Relaxed structures: Ti5CN4

Biaxial strain was applied to Ti5CN4 in the (11-20) plane. Positive strain is tensile. Indices refer to the conventional cell of the ordered crystal (R-3m). On the cubic axes of the simpler crystal in which C and N aren't told apart, (11-20) is of the type {110}. The atoms and the rest of the lattice relaxed, so that the only stress is the imposed one.

Ti5CN4 (R-3m), -1% biaxial strain in the (11-20) plane, relaxed in PBEsol (VASP):
{"group": "C2/m", "cell": {"a": 5.12, "b": 3.005, "c": 12.203, "beta": 98.04}, "sites": [["C", "2a", 0, 0, 0], ["N", "4i", 0.0989, 0.5, 0.7969], ["N", "4i", 0.1997, 0, 0.5995], ["Ti", "2d", 0, 0.5, 0.5], ["Ti", "4i", 0.1007, 0, 0.3015], ["Ti", "4i", 0.1995, 0.5, 0.1001]]}

Ti5CN4 (R-3m), -2% biaxial strain in the (11-20) plane, relaxed in PBEsol (VASP):
{"group": "C2/m", "cell": {"a": 5.068, "b": 3.025, "c": 12.08, "beta": 98.04}, "sites": [["C", "2a", 0, 0, 0], ["N", "4i", 0.0987, 0.5, 0.7969], ["N", "4i", 0.1996, 0, 0.5995], ["Ti", "2d", 0, 0.5, 0.5], ["Ti", "4i", 0.1009, 0, 0.3016], ["Ti", "4i", 0.1991, 0.5, 0.1002]]}

Ti5CN4 (R-3m), -3% biaxial strain in the (11-20) plane, relaxed in PBEsol (VASP):
{"group": "C2/m", "cell": {"a": 5.016, "b": 3.045, "c": 11.957, "beta": 98.04}, "sites": [["C", "2a", 0, 0, 0], ["N", "4i", 0.0985, 0.5, 0.7969], ["N", "4i", 0.1996, 0, 0.5995], ["Ti", "2d", 0, 0.5, 0.5], ["Ti", "4i", 0.1012, 0, 0.3017], ["Ti", "4i", 0.1988, 0.5, 0.1003]]}

Ti5CN4 (R-3m), -3% biaxial strain in the (11-20) plane, other dimensions held, relaxed in PBEsol (VASP):
{"group": "C2/m", "cell": {"a": 5.016, "b": 2.986, "c": 11.957, "beta": 98.04}, "sites": [["C", "2a", 0, 0, 0], ["N", "4i", 0.0988, 0.5, 0.7971], ["N", "4i", 0.1997, 0, 0.5995], ["Ti", "2d", 0, 0.5, 0.5], ["Ti", "4i", 0.1009, 0, 0.3016], ["Ti", "4i", 0.1994, 0.5, 0.1004]]}
